TaW2AlC2 (P63/mmc)

This crystal was modelled from TiW2AlC2 (P63/mmc) by replacing Ti by Ta.

How was it computed?
The geometry is from r2SCAN (VASP, 520 eV cutoff) under symmetry constraints. Single-point runs followed with the hybrid HSE06 (VASP). Values from the machine-learned potential PET-OMat-S follow a separate relaxation.

Computing times, on virtual CPUs of a shared Intel Xeon server
Method | k-points | One run
r2SCAN (VASP) | 12×12×2 | not given
r2SCAN (GPAW) | 12×12×2 | 3.6 min on 8 CPUs
TASK (VASP) | 12×12×2 | not given
LAK (VASP) | 12×12×2 | not given
HSE06 (VASP) | 12×12×2 | not given
PET-OMat-S | n/a | under 1 s on 1 CPU
One run is the wall time to compute the 12-atom cell from scratch, at fixed geometry with those k-points, plus any analysis of its bands, orbitals and charges, which differs between methods. HSE06 (VASP) takes its exact exchange from every second k-point along each axis.

The formation energy's elemental references include diamond-cubic C. HSE06 tends to make a metal's bands too wide and its moments too large, so a GGA is often nearer to measurement. The density of states is a broadened average over interpolated bands, and can be 20% or more from the value at the Fermi level itself.

Where are the atoms?
The crystal is hexagonal (P63/mmc). Its primitive cell in extended XYZ format, in Å:
12
Lattice="-1.5258 2.6427 0 -1.5258 -2.6427 0 0 0 18.8074" pbc="T T T"
C -1.526 -0.881 10.734
C -1.526 0.881 8.073
C -1.526 0.881 1.33
C -1.526 -0.881 17.477
Al 0 0 4.702
Al 0 0 14.106
Ta 0 0 0
Ta 0 0 9.404
W -1.526 -0.881 2.516
W -1.526 0.881 16.292
W -1.526 0.881 11.92
W -1.526 -0.881 6.888

What does the calculation predict?
Property | r2SCAN | HSE06 | PET-OMat-S
Formation energy (eV/atom) | −0.235 | n/a | −0.233
Volume per atom (Å³) | 12.64 | n/a | 12.74
Bulk modulus (GPa) | n/a | n/a | 230
Density of states within 0.4 eV of E_F (states/eV per atom) | 0.49 | 0.40 | n/a

It has no band gap in r2SCAN, and the states at the Fermi level are mainly W d. It has none in HSE06 either.

What is known of its stability?
At 0 K, PET-OMat-S finds no imaginary vibration in a supercell of 48 atoms.